Relaxed structures: In3GaSe2S2

Biaxial strain was applied to In3GaSe2S2 in the (0001) plane. Positive strain is tensile. The atoms and the rest of the lattice relaxed, so that the only stress is the imposed one.

In3GaSe2S2 (P3m1), +1.5% biaxial strain in the (0001) plane, relaxed in PBE+D3(BJ):
{"group": "P3m1", "cell": {"a": 3.942, "c": 16.043}, "sites": [["Ga", "1b", "1/3", "2/3", 0.9132], ["In", "1a", 0, 0, 0.4142], ["In", "1a", 0, 0, 0.588], ["In", "1b", "1/3", "2/3", 0.0775], ["S", "1c", "2/3", "1/3", 0.1488], ["S", "1c", "2/3", "1/3", 0.8559], ["Se", "1b", "1/3", "2/3", 0.3312], ["Se", "1b", "1/3", "2/3", 0.6711]]}

In3GaSe2S2 (P3m1), +3% biaxial strain in the (0001) plane, relaxed in PBE+D3(BJ):
{"group": "P3m1", "cell": {"a": 4.0, "c": 15.816}, "sites": [["Ga", "1b", "1/3", "2/3", 0.9117], ["In", "1a", 0, 0, 0.4131], ["In", "1a", 0, 0, 0.5895], ["In", "1b", "1/3", "2/3", 0.0786], ["S", "1c", "2/3", "1/3", 0.1485], ["S", "1c", "2/3", "1/3", 0.8558], ["Se", "1b", "1/3", "2/3", 0.331], ["Se", "1b", "1/3", "2/3", 0.6716]]}

In3GaSe2S2 (P3m1), +4.5% biaxial strain in the (0001) plane, relaxed in PBE+D3(BJ):
{"group": "P3m1", "cell": {"a": 4.058, "c": 15.578}, "sites": [["Ga", "1b", "1/3", "2/3", 0.91], ["In", "1a", 0, 0, 0.4119], ["In", "1a", 0, 0, 0.5913], ["In", "1b", "1/3", "2/3", 0.0797], ["S", "1c", "2/3", "1/3", 0.1482], ["S", "1c", "2/3", "1/3", 0.8556], ["Se", "1b", "1/3", "2/3", 0.3308], ["Se", "1b", "1/3", "2/3", 0.6724]]}

In3GaSe2S2 (P3m1), +4.5% biaxial strain in the (0001) plane, other dimensions held, relaxed in PBE+D3(BJ):
{"group": "P3m1", "cell": {"a": 4.058, "c": 16.242}, "sites": [["Ga", "1b", "1/3", "2/3", 0.914], ["In", "1a", 0, 0, 0.4144], ["In", "1a", 0, 0, 0.5875], ["In", "1b", "1/3", "2/3", 0.0777], ["S", "1c", "2/3", "1/3", 0.1442], ["S", "1c", "2/3", "1/3", 0.8605], ["Se", "1b", "1/3", "2/3", 0.3357], ["Se", "1b", "1/3", "2/3", 0.6661]]}
